Relaxed structures: Au3Ag2Cu7

In Au3Ag2Cu7, every Au atom was replaced by Ni, Pd, Cd or Pt. Each began in the structure of Au3Ag2Cu7, and the atoms and the lattice relaxed within its symmetry.

Cd3Ag2Cu7 (P-4m2), held on the lattice of Au3Ag2Cu7, relaxed in PBEsol (Quantum ESPRESSO):
{"group": "P-4m2", "cell": {"a": 3.771, "c": 11.541}, "sites": [["Ag", "2g", 0, 0.5, 0.1716], ["Cd", "1a", 0, 0, 0], ["Cd", "2e", 0, 0, 0.3415], ["Cu", "1b", 0.5, 0.5, 0], ["Cu", "2f", 0.5, 0.5, 0.3461], ["Cu", "2g", 0, 0.5, 0.4996], ["Cu", "2g", 0, 0.5, 0.8292]]}
